Relaxed structures: CdHgSTe

Biaxial strain was applied to CdHgSTe in the (0001) plane. Positive strain is tensile. Indices refer to the conventional cell of the ordered crystal (R3m). The atoms and the rest of the lattice relaxed, so that the only stress is the imposed one.

CdHgSTe (R3m), -3% biaxial strain in the (0001) plane, relaxed in PBE:
{"group": "R3m", "cell": {"a": 4.329, "c": 22.365}, "sites": [["Cd", "3a", 0, 0, 0.9898], ["Hg", "3a", 0, 0, 0.5054], ["S", "3a", 0, 0, 0.8764], ["Te", "3a", 0, 0, 0.3783]]}

CdHgSTe (R3m), -1.5% biaxial strain in the (0001) plane, relaxed in PBE:
{"group": "R3m", "cell": {"a": 4.396, "c": 22.105}, "sites": [["Cd", "3a", 0, 0, 0.9907], ["Hg", "3a", 0, 0, 0.5062], ["S", "3a", 0, 0, 0.8757], ["Te", "3a", 0, 0, 0.3773]]}

CdHgSTe (R3m), +1.5% biaxial strain in the (0001) plane, relaxed in PBE:
{"group": "R3m", "cell": {"a": 4.53, "c": 21.6}, "sites": [["Cd", "3a", 0, 0, 0.0074], ["Hg", "3a", 0, 0, 0.4926], ["S", "3a", 0, 0, 0.1254], ["Te", "3a", 0, 0, 0.6246]]}

CdHgSTe (R3m), +3% biaxial strain in the (0001) plane, relaxed in PBE:
{"group": "R3m", "cell": {"a": 4.597, "c": 21.37}, "sites": [["Cd", "3a", 0, 0, 0.9935], ["Hg", "3a", 0, 0, 0.5079], ["S", "3a", 0, 0, 0.8742], ["Te", "3a", 0, 0, 0.3745]]}

CdHgSTe (R3m), +3% biaxial strain in the (0001) plane, other dimensions held, relaxed in PBE:
{"group": "R3m", "cell": {"a": 4.597, "c": 21.853}, "sites": [["Cd", "3a", 0, 0, 0.9928], ["Hg", "3a", 0, 0, 0.5068], ["S", "3a", 0, 0, 0.8753], ["Te", "3a", 0, 0, 0.3751]]}
